Crystal record: AuFeP (P-62m)

This crystal was derived from CuCoP (P-62m; itself made from Ni2P by substitution) by replacing Co by Fe, then replacing Cu by Au.

How was it computed?
PBE: plane-wave DFT (VASP), gave the structure
PET-OMat-S: machine-learned potential, relaxed for itself

Computing times, on virtual CPUs of a shared server
Method | k-points | One run
PBE (VASP) | 6×6×10 | 2.9 min on 4 CPUs
PET-OMat-S | n/a | 1.3 s on 1 CPU
One run is the wall time to compute the 9-atom cell from scratch, at fixed geometry with those k-points, plus any analysis of its bands, orbitals and charges, which differs between methods.

A machine-learned potential finds that this structure, once disturbed, distorts and gains at least 273 meV per atom. The density of states is a broadened average over interpolated bands, and can be 20% or more from the value at the Fermi level itself. The formation energy's elemental references include orthorhombic P. The spins were started parallel, and another order may lie lower.

What does the calculation predict?
Method | Formation energy (eV/atom) | Spin moment per atom (μB) | Volume per atom (Å³) | Density of states at E_F (states/eV per atom)
PBE | 0.284 | 0.87 | 15.36 | 0.83
PET-OMat-S | 0.283 | n/a | 15.20 | n/a

It has no band gap in PBE, and the states at the Fermi level are mainly Fe d.

What is known of its stability?
At 0 K, PET-OMat-S finds it unstable, with imaginary vibration at the zone centre (down to 129i cm⁻¹). In PBE it is unstable against its elements.

Where are the atoms?
The crystal is hexagonal (P-62m). Its primitive cell in extended XYZ format, in Å:
9
Lattice="6.8165 0 0 -3.4083 5.9033 0 0 0 3.4344" pbc="T T T"
P 0 3.936 0
P 0 0 1.717
P 3.408 1.968 0
Fe 4.475 0 1.717
Fe -2.237 3.875 1.717
Fe 1.171 2.028 1.717
Au 2.368 4.102 0
Au -1.04 1.801 0
Au 2.08 0 0